Relaxed structures: SiO2

Biaxial strain was applied to SiO2 in the (0001) plane. Positive strain is tensile. The atoms and the rest of the lattice relaxed, so that the only stress is the imposed one.

SiO2 (P3121), relaxed in PW91 (SIESTA):
{"group": "P3_121", "cell": {"a": 4.946, "c": 5.433}, "sites": [["O", "6c", 0.1326, 0.7256, 0.4445], ["Si", "3a", 0, 0.4655, "2/3"]]}

SiO2 (P3121), -2.4% biaxial strain in the (0001) plane, relaxed in PW91 (SIESTA):
{"group": "P3_121", "cell": {"a": 4.827, "c": 5.466}, "sites": [["O", "6c", 0.1176, 0.7147, 0.4382], ["Si", "3a", 0, 0.4596, "2/3"]]}

SiO2 (P3121), -1.2% biaxial strain in the (0001) plane, relaxed in PW91 (SIESTA):
{"group": "P3_121", "cell": {"a": 4.887, "c": 5.444}, "sites": [["O", "6c", 0.1245, 0.7194, 0.4407], ["Si", "3a", 0, 0.4621, "2/3"]]}

SiO2 (P3121), +1.2% biaxial strain in the (0001) plane, relaxed in PW91 (SIESTA):
{"group": "P3_121", "cell": {"a": 5.005, "c": 5.417}, "sites": [["O", "6c", 0.1404, 0.7317, 0.4485], ["Si", "3a", 0, 0.4687, "2/3"]]}

SiO2 (P3121), +2.4% biaxial strain in the (0001) plane, relaxed in PW91 (SIESTA):
{"group": "P3_121", "cell": {"a": 5.065, "c": 5.405}, "sites": [["O", "6c", 0.149, 0.7385, 0.4534], ["Si", "3a", 0, 0.4724, "2/3"]]}

SiO2 (P3121), +2.4% biaxial strain in the (0001) plane, other dimensions held, relaxed in PW91 (SIESTA):
{"group": "P3_121", "cell": {"a": 5.065, "c": 5.434}, "sites": [["O", "6c", 0.1509, 0.7403, 0.4552], ["Si", "3a", 0, 0.4735, "2/3"]]}
